Relaxed structures: LiZnPS4

One point defect at a time was put into LiZnPS4: Zn-on-P antisite; Li interstitial. The perfect cell has 35 atoms. Its lattice was held, and the atoms relaxed.

A neutral Zn-on-P antisite in LiZnPS4 (I-4), 35-atom cell, spin-polarized, relaxed in PBEsol (Quantum ESPRESSO):
{"group": "I-4", "cell": {"a": 12.791, "c": 8.881}, "sites": [["Li", "2c", 0, 0.5, 0.25], ["Li", "8g", 0.1013, 0.2056, 0.7392], ["P", "8g", 0.1036, 0.6969, 0.4951], ["S", "8g", 0.0277, 0.3519, 0.6085], ["S", "8g", 0.0475, 0.8641, 0.8553], ["S", "8g", 0.053, 0.8278, 0.3838], ["S", "8g", 0.0664, 0.3489, 0.1213], ["S", "8g", 0.2388, 0.7441, 0.6012], ["Zn", "2a", 0, 0, 0], ["Zn", "2d", 0, 0.5, 0.75], ["Zn", "8g", 0.1062, 0.2009, 0.2602]]}

A neutral Li interstitial in LiZnPS4 (I-4), 35-atom cell, spin-polarized, relaxed in PBEsol (Quantum ESPRESSO):
{"group": "I-4", "cell": {"a": 12.791, "c": 8.881}, "sites": [["Li", "2a", 0, 0, 0], ["Li", "2c", 0, 0.5, 0.25], ["Li", "8g", 0.1023, 0.7025, 0.51], ["P", "2d", 0, 0.5, 0.75], ["P", "8g", 0.0998, 0.2017, 0.2526], ["S", "8g", 0.0317, 0.8459, 0.368], ["S", "8g", 0.0474, 0.3669, 0.6371], ["S", "8g", 0.0519, 0.332, 0.1227], ["S", "8g", 0.0691, 0.8535, 0.8613], ["S", "8g", 0.2327, 0.2525, 0.3619], ["Zn", "2b", 0, 0, 0.5], ["Zn", "8g", 0.1017, 0.7009, 0.9916]]}
